Relaxed structures: Pd9In2Sb

In Pd9In2Sb, one In atom in 8 was replaced by Zn, Ag or Cd. All runs used one cell of 48 atoms, in which the atoms and the lattice relaxed.

Pd9In2Sb (P4/mmm), relaxed in r2SCAN:
{"group": "P4/mmm", "cell": {"a": 3.999, "c": 12.045}, "sites": [["In", "2h", 0.5, 0.5, 0.3359], ["Pd", "1a", 0, 0, 0], ["Pd", "2e", 0, 0.5, 0.5], ["Pd", "2g", 0, 0, 0.3316], ["Pd", "4i", 0, 0.5, 0.1654], ["Sb", "1c", 0.5, 0.5, 0]]}

Pd9In2Sb (P4/mmm), relaxed in PBEsol:
{"group": "P4/mmm", "cell": {"a": 3.969, "c": 11.956}, "sites": [["In", "2h", 0.5, 0.5, 0.3357], ["Pd", "1a", 0, 0, 0], ["Pd", "2e", 0, 0.5, 0.5], ["Pd", "2g", 0, 0, 0.3316], ["Pd", "4i", 0, 0.5, 0.1654], ["Sb", "1c", 0.5, 0.5, 0]]}

Pd9In2Sb (P4/mmm), relaxed in HSE06:
{"group": "P4/mmm", "cell": {"a": 3.996, "c": 12.052}, "sites": [["In", "2h", 0.5, 0.5, 0.3357], ["Pd", "1a", 0, 0, 0], ["Pd", "2e", 0, 0.5, 0.5], ["Pd", "2g", 0, 0, 0.3304], ["Pd", "4i", 0, 0.5, 0.1638], ["Sb", "1c", 0.5, 0.5, 0]]}

Pd9In2Sb (P4/mmm), relaxed in HSEsol:
{"group": "P4/mmm", "cell": {"a": 3.953, "c": 11.923}, "sites": [["In", "2h", 0.5, 0.5, 0.3357], ["Pd", "1a", 0, 0, 0], ["Pd", "2e", 0, 0.5, 0.5], ["Pd", "2g", 0, 0, 0.3307], ["Pd", "4i", 0, 0.5, 0.1641], ["Sb", "1c", 0.5, 0.5, 0]]}

Zn substituting for In in Pd9In2Sb (P4/mmm), 1 in 8, relaxed in r2SCAN:
{"group": "I4mm", "cell": {"a": 7.977, "c": 24.043}, "sites": [["In", "2a", 0, 0, 0.0819], ["In", "2a", 0, 0, 0.5821], ["In", "2a", 0, 0, 0.9178], ["In", "4b", 0, 0.5, 0.0812], ["In", "4b", 0, 0.5, 0.4178], ["Pd", "8c", 0.247, 0.247, 0.4157], ["Pd", "8c", 0.2493, 0.2493, 0.2503], ["Pd", "8c", 0.2494, 0.2494, 0.5839], ["Pd", "8d", 0, 0.2464, 0.4986], ["Pd", "8d", 0, 0.2469, 0.334], ["Pd", "8d", 0, 0.2503, 0.1671], ["Pd", "8d", 0, 0.2505, 0.6674], ["Pd", "8d", 0, 0.2506, 0.9995], ["Pd", "8d", 0, 0.2506, 0.8331], ["Sb", "2a", 0, 0, 0.2504], ["Sb", "2a", 0, 0, 0.75], ["Sb", "4b", 0, 0.5, 0.2512], ["Zn", "2a", 0, 0, 0.4182]]}

Zn substituting for In in Pd9In2Sb (P4/mmm), 1 in 8, relaxed in PBEsol:
{"group": "I4mm", "cell": {"a": 7.921, "c": 23.847}, "sites": [["In", "2a", 0, 0, 0.0819], ["In", "2a", 0, 0, 0.5822], ["In", "2a", 0, 0, 0.9177], ["In", "4b", 0, 0.5, 0.0813], ["In", "4b", 0, 0.5, 0.4178], ["Pd", "8c", 0.2469, 0.2469, 0.4159], ["Pd", "8c", 0.2493, 0.2493, 0.2503], ["Pd", "8c", 0.2494, 0.2494, 0.5838], ["Pd", "8d", 0, 0.2464, 0.4986], ["Pd", "8d", 0, 0.2468, 0.334], ["Pd", "8d", 0, 0.2503, 0.1671], ["Pd", "8d", 0, 0.2505, 0.6674], ["Pd", "8d", 0, 0.2506, 0.9995], ["Pd", "8d", 0, 0.2507, 0.8332], ["Sb", "2a", 0, 0, 0.2503], ["Sb", "2a", 0, 0, 0.7501], ["Sb", "4b", 0, 0.5, 0.251], ["Zn", "2a", 0, 0, 0.4181]]}

Zn substituting for In in Pd9In2Sb (P4/mmm), 1 in 8, relaxed in HSE06:
{"group": "I4mm", "cell": {"a": 7.97, "c": 24.079}, "sites": [["In", "2a", 0, 0, 0.0821], ["In", "2a", 0, 0, 0.5821], ["In", "2a", 0, 0, 0.9177], ["In", "4b", 0, 0.5, 0.0814], ["In", "4b", 0, 0.5, 0.4178], ["Pd", "8c", 0.2473, 0.2473, 0.4151], ["Pd", "8c", 0.2496, 0.2496, 0.5846], ["Pd", "8c", 0.2497, 0.2497, 0.2502], ["Pd", "8d", 0, 0.2472, 0.4989], ["Pd", "8d", 0, 0.2477, 0.3327], ["Pd", "8d", 0, 0.2502, 0.1681], ["Pd", "8d", 0, 0.2504, 0.9996], ["Pd", "8d", 0, 0.2504, 0.8322], ["Pd", "8d", 0, 0.2505, 0.6682], ["Sb", "2a", 0, 0, 0.2507], ["Sb", "2a", 0, 0, 0.75], ["Sb", "4b", 0, 0.5, 0.2511], ["Zn", "2a", 0, 0, 0.4182]]}

Ag substituting for In in Pd9In2Sb (P4/mmm), 1 in 8, relaxed in r2SCAN:
{"group": "I4mm", "cell": {"a": 7.987, "c": 24.102}, "sites": [["Ag", "2a", 0, 0, 0.4167], ["In", "2a", 0, 0, 0.0825], ["In", "2a", 0, 0, 0.5815], ["In", "2a", 0, 0, 0.9179], ["In", "4b", 0, 0.5, 0.082], ["In", "4b", 0, 0.5, 0.418], ["Pd", "8c", 0.2489, 0.2489, 0.7497], ["Pd", "8c", 0.2492, 0.2492, 0.9156], ["Pd", "8c", 0.2497, 0.2497, 0.0844], ["Pd", "8d", 0, 0.2497, 0.8329], ["Pd", "8d", 0, 0.2497, 0.0001], ["Pd", "8d", 0, 0.2498, 0.1677], ["Pd", "8d", 0, 0.2503, 0.6669], ["Pd", "8d", 0, 0.2503, 0.5], ["Pd", "8d", 0, 0.2515, 0.3323], ["Sb", "2a", 0, 0, 0.2518], ["Sb", "2a", 0, 0, 0.7501], ["Sb", "4b", 0, 0.5, 0.2505]]}

Ag substituting for In in Pd9In2Sb (P4/mmm), 1 in 8, relaxed in PBEsol:
{"group": "I4mm", "cell": {"a": 7.926, "c": 23.919}, "sites": [["Ag", "2a", 0, 0, 0.4167], ["In", "2a", 0, 0, 0.0824], ["In", "2a", 0, 0, 0.5817], ["In", "2a", 0, 0, 0.9179], ["In", "4b", 0, 0.5, 0.0819], ["In", "4b", 0, 0.5, 0.4179], ["Pd", "8c", 0.2492, 0.2492, 0.7498], ["Pd", "8c", 0.2498, 0.2498, 0.9157], ["Pd", "8c", 0.2499, 0.2499, 0.0843], ["Pd", "8d", 0, 0.2497, 0.4998], ["Pd", "8d", 0, 0.2498, 0.8329], ["Pd", "8d", 0, 0.2499, 0.1676], ["Pd", "8d", 0, 0.2499, 0], ["Pd", "8d", 0, 0.2503, 0.667], ["Pd", "8d", 0, 0.2509, 0.3326], ["Sb", "2a", 0, 0, 0.2515], ["Sb", "2a", 0, 0, 0.7502], ["Sb", "4b", 0, 0.5, 0.2505]]}

Ag substituting for In in Pd9In2Sb (P4/mmm), 1 in 8, relaxed in HSE06:
{"group": "I4mm", "cell": {"a": 7.979, "c": 24.14}, "sites": [["Ag", "2a", 0, 0, 0.4164], ["In", "2a", 0, 0, 0.0828], ["In", "2a", 0, 0, 0.5814], ["In", "2a", 0, 0, 0.9179], ["In", "4b", 0, 0.5, 0.0821], ["In", "4b", 0, 0.5, 0.418], ["Pd", "8c", 0.248, 0.248, 0.7497], ["Pd", "8c", 0.2485, 0.2485, 0.9151], ["Pd", "8c", 0.2493, 0.2493, 0.0849], ["Pd", "8d", 0, 0.2495, 0.8321], ["Pd", "8d", 0, 0.2496, 0.0001], ["Pd", "8d", 0, 0.2498, 0.1688], ["Pd", "8d", 0, 0.2501, 0.6675], ["Pd", "8d", 0, 0.2509, 0.5003], ["Pd", "8d", 0, 0.2522, 0.3311], ["Sb", "2a", 0, 0, 0.2522], ["Sb", "2a", 0, 0, 0.75], ["Sb", "4b", 0, 0.5, 0.2504]]}

Cd substituting for In in Pd9In2Sb (P4/mmm), 1 in 8, relaxed in r2SCAN:
{"group": "I4mm", "cell": {"a": 7.993, "c": 24.11}, "sites": [["Cd", "2a", 0, 0, 0.4173], ["In", "2a", 0, 0, 0.0823], ["In", "2a", 0, 0, 0.5816], ["In", "2a", 0, 0, 0.9179], ["In", "4b", 0, 0.5, 0.0822], ["In", "4b", 0, 0.5, 0.418], ["Pd", "8c", 0.249, 0.249, 0.9157], ["Pd", "8c", 0.2493, 0.2493, 0.7498], ["Pd", "8c", 0.2498, 0.2498, 0.0844], ["Pd", "8d", 0, 0.2497, 0.0001], ["Pd", "8d", 0, 0.2498, 0.1676], ["Pd", "8d", 0, 0.2498, 0.8327], ["Pd", "8d", 0, 0.25, 0.6671], ["Pd", "8d", 0, 0.2507, 0.5002], ["Pd", "8d", 0, 0.2513, 0.3324], ["Sb", "2a", 0, 0, 0.2512], ["Sb", "2a", 0, 0, 0.7501], ["Sb", "4b", 0, 0.5, 0.2499]]}

Cd substituting for In in Pd9In2Sb (P4/mmm), 1 in 8, relaxed in PBEsol:
{"group": "I4mm", "cell": {"a": 7.935, "c": 23.918}, "sites": [["Cd", "2a", 0, 0, 0.4172], ["In", "2a", 0, 0, 0.0823], ["In", "2a", 0, 0, 0.5817], ["In", "2a", 0, 0, 0.9179], ["In", "4b", 0, 0.5, 0.0822], ["In", "4b", 0, 0.5, 0.4179], ["Pd", "8c", 0.2492, 0.2492, 0.9158], ["Pd", "8c", 0.2496, 0.2496, 0.7499], ["Pd", "8c", 0.2499, 0.2499, 0.0843], ["Pd", "8d", 0, 0.2498, 0.8327], ["Pd", "8d", 0, 0.2498, 0.1675], ["Pd", "8d", 0, 0.2498, 0.0001], ["Pd", "8d", 0, 0.25, 0.6671], ["Pd", "8d", 0, 0.2504, 0.5001], ["Pd", "8d", 0, 0.251, 0.3325], ["Sb", "2a", 0, 0, 0.251], ["Sb", "2a", 0, 0, 0.7501], ["Sb", "4b", 0, 0.5, 0.25]]}

Cd substituting for In in Pd9In2Sb (P4/mmm), 1 in 8, relaxed in HSE06:
{"group": "I4mm", "cell": {"a": 7.988, "c": 24.131}, "sites": [["Cd", "2a", 0, 0, 0.417], ["In", "2a", 0, 0, 0.0825], ["In", "2a", 0, 0, 0.5816], ["In", "2a", 0, 0, 0.9178], ["In", "4b", 0, 0.5, 0.0823], ["In", "4b", 0, 0.5, 0.418], ["Pd", "8c", 0.2485, 0.2485, 0.915], ["Pd", "8c", 0.2489, 0.2489, 0.7498], ["Pd", "8c", 0.2496, 0.2496, 0.085], ["Pd", "8d", 0, 0.2496, 0.0002], ["Pd", "8d", 0, 0.2497, 0.8318], ["Pd", "8d", 0, 0.2497, 0.1685], ["Pd", "8d", 0, 0.25, 0.6678], ["Pd", "8d", 0, 0.251, 0.5003], ["Pd", "8d", 0, 0.2516, 0.3313], ["Sb", "2a", 0, 0, 0.2514], ["Sb", "2a", 0, 0, 0.7501], ["Sb", "4b", 0, 0.5, 0.2499]]}

Cd substituting for In in Pd9In2Sb (P4/mmm), 1 in 8, relaxed in HSEsol:
{"group": "I4mm", "cell": {"a": 7.902, "c": 23.862}, "sites": [["Cd", "2a", 0, 0, 0.4171], ["In", "2a", 0, 0, 0.0825], ["In", "2a", 0, 0, 0.5816], ["In", "2a", 0, 0, 0.9178], ["In", "4b", 0, 0.5, 0.0822], ["In", "4b", 0, 0.5, 0.418], ["Pd", "8c", 0.2488, 0.2488, 0.9152], ["Pd", "8c", 0.2491, 0.2491, 0.7498], ["Pd", "8c", 0.2496, 0.2496, 0.0849], ["Pd", "8d", 0, 0.2497, 0.0002], ["Pd", "8d", 0, 0.2497, 0.832], ["Pd", "8d", 0, 0.2498, 0.1683], ["Pd", "8d", 0, 0.2501, 0.6677], ["Pd", "8d", 0, 0.2508, 0.5002], ["Pd", "8d", 0, 0.2514, 0.3316], ["Sb", "2a", 0, 0, 0.2512], ["Sb", "2a", 0, 0, 0.75], ["Sb", "4b", 0, 0.5, 0.25]]}
